Relaxed structures: YIrAsO

In YIrAsO, one Ir atom in 8 was replaced by Rh, Sn or Pt. All runs used one cell of 32 atoms, in which the atoms and the lattice relaxed.

YIrAsO (P4/nmm), relaxed in vdW-DF2 (VASP):
{"group": "P4/nmm", "origin": 2, "cell": {"a": 4.14, "c": 8.343}, "sites": [["As", "2c", 0.25, 0.25, 0.8233], ["Ir", "2a", 0.25, 0.75, 0], ["O", "2b", 0.25, 0.75, 0.5], ["Y", "2c", 0.25, 0.25, 0.3738]]}

YIrAsO (P4/nmm), relaxed in r2SCAN+D3(BJ)-ATM+SOC (our DFT code):
{"group": "P4/nmm", "origin": 2, "cell": {"a": 3.999, "c": 8.09}, "sites": [["As", "2c", 0.25, 0.25, 0.8249], ["Ir", "2a", 0.25, 0.75, 0], ["O", "2b", 0.25, 0.75, 0.5], ["Y", "2c", 0.25, 0.25, 0.3699]]}

YIrAsO (P4/nmm), relaxed in HSE06 (our DFT code):
{"group": "P4/nmm", "origin": 2, "cell": {"a": 3.995, "c": 8.125}, "sites": [["As", "2c", 0.25, 0.25, 0.827], ["Ir", "2a", 0.25, 0.75, 0], ["O", "2b", 0.25, 0.75, 0.5], ["Y", "2c", 0.25, 0.25, 0.371]]}

YIrAsO (P4/nmm), relaxed in HSE03 (our DFT code):
{"group": "P4/nmm", "origin": 2, "cell": {"a": 3.997, "c": 8.131}, "sites": [["As", "2c", 0.25, 0.25, 0.8268], ["Ir", "2a", 0.25, 0.75, 0], ["O", "2b", 0.25, 0.75, 0.5], ["Y", "2c", 0.25, 0.25, 0.3711]]}

Rh substituting for Ir in YIrAsO (P4/nmm), 1 in 8, relaxed in r2SCAN (our DFT code):
{"group": "I-4m2", "cell": {"a": 8.007, "c": 16.308}, "sites": [["As", "8i", 0, 0.2501, 0.0866], ["As", "8i", 0, 0.2506, 0.5868], ["Ir", "2b", 0, 0, 0.5], ["Ir", "4f", 0, 0.5, 0.0005], ["Ir", "8g", 0.2497, 0.2497, 0], ["O", "2c", 0, 0.5, 0.25], ["O", "2d", 0, 0.5, 0.75], ["O", "4e", 0, 0, 0.2504], ["O", "8h", 0.2499, 0.2501, 0.25], ["Rh", "2a", 0, 0, 0], ["Y", "8i", 0, 0.2498, 0.8145], ["Y", "8i", 0, 0.251, 0.3149]]}

Rh substituting for Ir in YIrAsO (P4/nmm), 1 in 8, relaxed in PBEsol (our DFT code):
{"group": "I-4m2", "cell": {"a": 7.975, "c": 15.985}, "sites": [["As", "8i", 0, 0.2497, 0.0887], ["As", "8i", 0, 0.2505, 0.589], ["Ir", "2b", 0, 0, 0.5], ["Ir", "4f", 0, 0.5, 0.0005], ["Ir", "8g", 0.2498, 0.2498, 0], ["O", "2c", 0, 0.5, 0.25], ["O", "2d", 0, 0.5, 0.75], ["O", "4e", 0, 0, 0.2504], ["O", "8h", 0.2499, 0.2501, 0.25], ["Rh", "2a", 0, 0, 0], ["Y", "8i", 0, 0.2498, 0.8152], ["Y", "8i", 0, 0.251, 0.3156]]}

Rh substituting for Ir in YIrAsO (P4/nmm), 1 in 8, relaxed in vdW-DF2 (VASP):
{"group": "I-4m2", "cell": {"a": 8.273, "c": 16.708}, "sites": [["As", "8i", 0, 0.2498, 0.0882], ["As", "8i", 0, 0.2509, 0.5881], ["Ir", "2b", 0, 0, 0.5], ["Ir", "4f", 0, 0.5, 0.0012], ["Ir", "8g", 0.2497, 0.2497, 0], ["O", "2c", 0, 0.5, 0.25], ["O", "2d", 0, 0.5, 0.75], ["O", "4e", 0, 0, 0.2506], ["O", "8h", 0.2499, 0.2501, 0.25], ["Rh", "2a", 0, 0, 0], ["Y", "8i", 0, 0.2495, 0.8128], ["Y", "8i", 0, 0.2513, 0.3134]]}

Rh substituting for Ir in YIrAsO (P4/nmm), 1 in 8, relaxed in r2SCAN+D3(BJ)-ATM+SOC (our DFT code):
{"group": "I-4m2", "cell": {"a": 7.99, "c": 16.202}, "sites": [["As", "8i", 0, 0.2499, 0.0871], ["As", "8i", 0, 0.2506, 0.5876], ["Ir", "2b", 0, 0, 0.5], ["Ir", "4f", 0, 0.5, 0.0004], ["Ir", "8g", 0.2498, 0.2498, 0], ["O", "2c", 0, 0.5, 0.25], ["O", "2d", 0, 0.5, 0.75], ["O", "4e", 0, 0, 0.2504], ["O", "8h", 0.2499, 0.2501, 0.25], ["Rh", "2a", 0, 0, 0], ["Y", "8i", 0, 0.2498, 0.8148], ["Y", "8i", 0, 0.2509, 0.3152]]}

Rh substituting for Ir in YIrAsO (P4/nmm), 1 in 8, relaxed in HSE06 (our DFT code):
{"group": "I-4m2", "cell": {"a": 7.981, "c": 16.273}, "sites": [["As", "8i", 0, 0.2505, 0.0862], ["As", "8i", 0, 0.2507, 0.5865], ["Ir", "2b", 0, 0, 0.5], ["Ir", "4f", 0, 0.5, 0.0004], ["Ir", "8g", 0.2496, 0.2496, 0], ["O", "2c", 0, 0.5, 0.25], ["O", "2d", 0, 0.5, 0.75], ["O", "4e", 0, 0, 0.2503], ["O", "8h", 0.2499, 0.2501, 0.25], ["Rh", "2a", 0, 0, 0], ["Y", "8i", 0, 0.25, 0.8143], ["Y", "8i", 0, 0.2511, 0.3147]]}

Rh substituting for Ir in YIrAsO (P4/nmm), 1 in 8, relaxed in HSE03 (our DFT code):
{"group": "I-4m2", "cell": {"a": 7.986, "c": 16.283}, "sites": [["As", "8i", 0, 0.2503, 0.0863], ["As", "8i", 0, 0.2507, 0.5865], ["Ir", "2b", 0, 0, 0.5], ["Ir", "4f", 0, 0.5, 0.0004], ["Ir", "8g", 0.2496, 0.2496, 0], ["O", "2c", 0, 0.5, 0.25], ["O", "2d", 0, 0.5, 0.75], ["O", "4e", 0, 0, 0.2503], ["O", "8h", 0.2499, 0.2501, 0.25], ["Rh", "2a", 0, 0, 0], ["Y", "8i", 0, 0.2499, 0.8143], ["Y", "8i", 0, 0.251, 0.3147]]}

Sn substituting for Ir in YIrAsO (P4/nmm), 1 in 8, relaxed in r2SCAN (our DFT code) (doubtful: the result may have an error that comes from the set-up or the analysis):
{"group": "I-4m2", "cell": {"a": 7.996, "c": 16.887}, "sites": [["As", "8i", 0, 0.2349, 0.5886], ["As", "8i", 0, 0.3, 0.088], ["Ir", "2b", 0, 0, 0.5], ["Ir", "4f", 0, 0.5, 0.5224], ["Ir", "8g", 0.2463, 0.2463, 0], ["O", "2c", 0, 0.5, 0.25], ["O", "2d", 0, 0.5, 0.75], ["O", "4e", 0, 0, 0.2377], ["O", "8h", 0.2469, 0.2531, 0.75], ["Sn", "2a", 0, 0, 0], ["Y", "8i", 0, 0.2453, 0.3083], ["Y", "8i", 0, 0.257, 0.8164]]}

Sn substituting for Ir in YIrAsO (P4/nmm), 1 in 8, relaxed in PBEsol (our DFT code) (doubtful: the result may have an error that comes from the set-up or the analysis):
{"group": "I-4m2", "cell": {"a": 7.975, "c": 16.494}, "sites": [["As", "8i", 0, 0.236, 0.5908], ["As", "8i", 0, 0.2966, 0.0903], ["Ir", "2b", 0, 0, 0.5], ["Ir", "4f", 0, 0.5, 0.5207], ["Ir", "8g", 0.2474, 0.2474, 0], ["O", "2c", 0, 0.5, 0.25], ["O", "2d", 0, 0.5, 0.75], ["O", "4e", 0, 0, 0.2375], ["O", "8h", 0.2469, 0.2531, 0.75], ["Sn", "2a", 0, 0, 0], ["Y", "8i", 0, 0.2444, 0.309], ["Y", "8i", 0, 0.2569, 0.8172]]}

Sn substituting for Ir in YIrAsO (P4/nmm), 1 in 8, relaxed in vdW-DF2 (VASP) (doubtful: the result may have an error that comes from the set-up or the analysis):
{"group": "I-4m2", "cell": {"a": 8.236, "c": 17.54}, "sites": [["As", "8i", 0, 0.2289, 0.5907], ["As", "8i", 0, 0.314, 0.0877], ["Ir", "2b", 0, 0, 0.5], ["Ir", "4f", 0, 0.5, 0.5313], ["Ir", "8g", 0.2438, 0.2438, 0], ["O", "2c", 0, 0.5, 0.25], ["O", "2d", 0, 0.5, 0.75], ["O", "4e", 0, 0, 0.2351], ["O", "8h", 0.2463, 0.2537, 0.75], ["Sn", "2a", 0, 0, 0], ["Y", "8i", 0, 0.2447, 0.3049], ["Y", "8i", 0, 0.2588, 0.8154]]}

Sn substituting for Ir in YIrAsO (P4/nmm), 1 in 8, relaxed in r2SCAN+D3(BJ)-ATM+SOC (our DFT code) (doubtful: the result may have an error that comes from the set-up or the analysis):
{"group": "I-4m2", "cell": {"a": 7.98, "c": 16.754}, "sites": [["As", "8i", 0, 0.2355, 0.5894], ["As", "8i", 0, 0.298, 0.0889], ["Ir", "2b", 0, 0, 0.5], ["Ir", "4f", 0, 0.5, 0.5214], ["Ir", "8g", 0.2466, 0.2466, 0], ["O", "2c", 0, 0.5, 0.25], ["O", "2d", 0, 0.5, 0.75], ["O", "4e", 0, 0, 0.2376], ["O", "8h", 0.2469, 0.2531, 0.75], ["Sn", "2a", 0, 0, 0], ["Y", "8i", 0, 0.245, 0.3087], ["Y", "8i", 0, 0.257, 0.8169]]}

Sn substituting for Ir in YIrAsO (P4/nmm), 1 in 8, relaxed in HSE06 (our DFT code) (doubtful: the result may have an error that comes from the set-up or the analysis):
{"group": "I-4m2", "cell": {"a": 7.955, "c": 16.975}, "sites": [["As", "8i", 0, 0.2331, 0.5882], ["As", "8i", 0, 0.306, 0.0872], ["Ir", "2b", 0, 0, 0.5], ["Ir", "4f", 0, 0.5, 0.5241], ["Ir", "8g", 0.246, 0.246, 0], ["O", "2c", 0, 0.5, 0.25], ["O", "2d", 0, 0.5, 0.75], ["O", "4e", 0, 0, 0.2358], ["O", "8h", 0.2464, 0.2536, 0.75], ["Sn", "2a", 0, 0, 0], ["Y", "8i", 0, 0.2447, 0.3071], ["Y", "8i", 0, 0.2582, 0.8166]]}

Sn substituting for Ir in YIrAsO (P4/nmm), 1 in 8, relaxed in HSE03 (our DFT code) (doubtful: the result may have an error that comes from the set-up or the analysis):
{"group": "I-4m2", "cell": {"a": 7.962, "c": 16.98}, "sites": [["As", "8i", 0, 0.2332, 0.5883], ["As", "8i", 0, 0.3057, 0.0871], ["Ir", "2b", 0, 0, 0.5], ["Ir", "4f", 0, 0.5, 0.5242], ["Ir", "8g", 0.2462, 0.2462, 0], ["O", "2c", 0, 0.5, 0.25], ["O", "2d", 0, 0.5, 0.75], ["O", "4e", 0, 0, 0.2361], ["O", "8h", 0.2465, 0.2535, 0.75], ["Sn", "2a", 0, 0, 0], ["Y", "8i", 0, 0.2448, 0.3072], ["Y", "8i", 0, 0.258, 0.8164]]}

Pt substituting for Ir in YIrAsO (P4/nmm), 1 in 8, relaxed in r2SCAN (our DFT code):
{"group": "I-4m2", "cell": {"a": 8.006, "c": 16.368}, "sites": [["As", "8i", 0, 0.2498, 0.5868], ["As", "8i", 0, 0.2586, 0.0888], ["Ir", "2b", 0, 0, 0.5], ["Ir", "4f", 0, 0.5, 0.5011], ["Ir", "8g", 0.2487, 0.2487, 0], ["O", "2c", 0, 0.5, 0.25], ["O", "2d", 0, 0.5, 0.75], ["O", "4e", 0, 0, 0.2485], ["O", "8h", 0.2493, 0.2507, 0.75], ["Pt", "2a", 0, 0, 0], ["Y", "8i", 0, 0.2498, 0.314], ["Y", "8i", 0, 0.2511, 0.8151]]}

Pt substituting for Ir in YIrAsO (P4/nmm), 1 in 8, relaxed in PBEsol (our DFT code):
{"group": "I-4m2", "cell": {"a": 7.975, "c": 16.036}, "sites": [["As", "8i", 0, 0.2499, 0.589], ["As", "8i", 0, 0.2579, 0.0909], ["Ir", "2b", 0, 0, 0.5], ["Ir", "4f", 0, 0.5, 0.501], ["Ir", "8g", 0.2488, 0.2488, 0], ["O", "2c", 0, 0.5, 0.25], ["O", "2d", 0, 0.5, 0.75], ["O", "4e", 0, 0, 0.2485], ["O", "8h", 0.2493, 0.2506, 0.75], ["Pt", "2a", 0, 0, 0], ["Y", "8i", 0, 0.2497, 0.3147], ["Y", "8i", 0, 0.2511, 0.8158]]}

Pt substituting for Ir in YIrAsO (P4/nmm), 1 in 8, relaxed in vdW-DF2 (VASP):
{"group": "I-4m2", "cell": {"a": 8.275, "c": 16.771}, "sites": [["As", "8i", 0, 0.2494, 0.5886], ["As", "8i", 0, 0.2606, 0.09], ["Ir", "2b", 0, 0, 0.5], ["Ir", "4f", 0, 0.5, 0.5022], ["Ir", "8g", 0.2491, 0.2491, 0], ["O", "2c", 0, 0.5, 0.25], ["O", "2d", 0, 0.5, 0.75], ["O", "4e", 0, 0, 0.2481], ["O", "8h", 0.2493, 0.2507, 0.75], ["Pt", "2a", 0, 0, 0], ["Y", "8i", 0, 0.2499, 0.3121], ["Y", "8i", 0, 0.2512, 0.8136]]}

Pt substituting for Ir in YIrAsO (P4/nmm), 1 in 8, relaxed in r2SCAN+D3(BJ)-ATM+SOC (our DFT code):
{"group": "I-4m2", "cell": {"a": 7.989, "c": 16.259}, "sites": [["As", "8i", 0, 0.2497, 0.5876], ["As", "8i", 0, 0.2582, 0.0893], ["Ir", "2b", 0, 0, 0.5], ["Ir", "4f", 0, 0.5, 0.5012], ["Ir", "8g", 0.2489, 0.2489, 0], ["O", "2c", 0, 0.5, 0.25], ["O", "2d", 0, 0.5, 0.75], ["O", "4e", 0, 0, 0.2484], ["O", "8h", 0.2493, 0.2507, 0.75], ["Pt", "2a", 0, 0, 0], ["Y", "8i", 0, 0.2497, 0.3142], ["Y", "8i", 0, 0.2511, 0.8155]]}

Pt substituting for Ir in YIrAsO (P4/nmm), 1 in 8, relaxed in HSE06 (our DFT code):
{"group": "I-4m2", "cell": {"a": 7.976, "c": 16.35}, "sites": [["As", "8i", 0, 0.2498, 0.5864], ["As", "8i", 0, 0.2598, 0.0887], ["Ir", "2b", 0, 0, 0.5], ["Ir", "4f", 0, 0.5, 0.5015], ["Ir", "8g", 0.2483, 0.2483, 0], ["O", "2c", 0, 0.5, 0.25], ["O", "2d", 0, 0.5, 0.75], ["O", "4e", 0, 0, 0.2481], ["O", "8h", 0.2492, 0.2508, 0.75], ["Pt", "2a", 0, 0, 0], ["Y", "8i", 0, 0.2499, 0.3136], ["Y", "8i", 0, 0.2514, 0.815]]}

Pt substituting for Ir in YIrAsO (P4/nmm), 1 in 8, relaxed in HSE03 (our DFT code):
{"group": "I-4m2", "cell": {"a": 7.982, "c": 16.359}, "sites": [["As", "8i", 0, 0.2497, 0.5865], ["As", "8i", 0, 0.2596, 0.0887], ["Ir", "2b", 0, 0, 0.5], ["Ir", "4f", 0, 0.5, 0.5014], ["Ir", "8g", 0.2485, 0.2485, 0], ["O", "2c", 0, 0.5, 0.25], ["O", "2d", 0, 0.5, 0.75], ["O", "4e", 0, 0, 0.2482], ["O", "8h", 0.2492, 0.2508, 0.75], ["Pt", "2a", 0, 0, 0], ["Y", "8i", 0, 0.2498, 0.3136], ["Y", "8i", 0, 0.2513, 0.8149]]}
